Relaxed structures: AuBiZr2O6

Hydrostatic pressure was applied to AuBiZr2O6. The atoms and the lattice relaxed at each pressure.

AuBiZr2O6 (P4/mmm), at 1.5 GPa, relaxed in PBEsol (VASP):
{"group": "P4/mmm", "cell": {"a": 4.014, "c": 8.353}, "sites": [["Au", "1d", 0.5, 0.5, 0.5], ["Bi", "1c", 0.5, 0.5, 0], ["O", "1a", 0, 0, 0], ["O", "1b", 0, 0, 0.5], ["O", "4i", 0, 0.5, 0.2076], ["Zr", "2g", 0, 0, 0.252]]}

AuBiZr2O6 (P4/mmm), at 3 GPa, relaxed in PBEsol (VASP):
{"group": "P4/mmm", "cell": {"a": 4.001, "c": 8.338}, "sites": [["Au", "1d", 0.5, 0.5, 0.5], ["Bi", "1c", 0.5, 0.5, 0], ["O", "1a", 0, 0, 0], ["O", "1b", 0, 0, 0.5], ["O", "4i", 0, 0.5, 0.2074], ["Zr", "2g", 0, 0, 0.2524]]}

AuBiZr2O6 (P4/mmm), at 6 GPa, relaxed in PBEsol (VASP):
{"group": "P4/mmm", "cell": {"a": 3.975, "c": 8.311}, "sites": [["Au", "1d", 0.5, 0.5, 0.5], ["Bi", "1c", 0.5, 0.5, 0], ["O", "1a", 0, 0, 0], ["O", "1b", 0, 0, 0.5], ["O", "4i", 0, 0.5, 0.207], ["Zr", "2g", 0, 0, 0.2532]]}
